Relaxed structures: CoFePt2Ni4

In CoFePt2Ni4, every Fe atom was replaced by Ru or Pd. Each began in the structure of CoFePt2Ni4, and the atoms and the lattice relaxed within its symmetry.

CoFePt2Ni4 (Pmmm), spin-polarized, relaxed in TPSS (VASP):
{"group": "Pmmm", "cell": {"a": 3.635, "b": 3.64, "c": 7.282}, "sites": [["Co", "1c", 0, 0, 0.5], ["Fe", "1a", 0, 0, 0], ["Ni", "1f", 0.5, 0.5, 0], ["Ni", "1h", 0.5, 0.5, 0.5], ["Ni", "2r", 0, 0.5, 0.251], ["Pt", "2s", 0.5, 0, 0.2506]]}

CoPdPt2Ni4 (Pmmm), spin-polarized, relaxed in TPSS (VASP):
{"group": "Pmmm", "cell": {"a": 3.598, "b": 3.722, "c": 7.431}, "sites": [["Co", "1c", 0, 0, 0.5], ["Ni", "1f", 0.5, 0.5, 0], ["Ni", "1h", 0.5, 0.5, 0.5], ["Ni", "2s", 0.5, 0, 0.2634], ["Pd", "1a", 0, 0, 0], ["Pt", "2r", 0, 0.5, 0.2602]]}
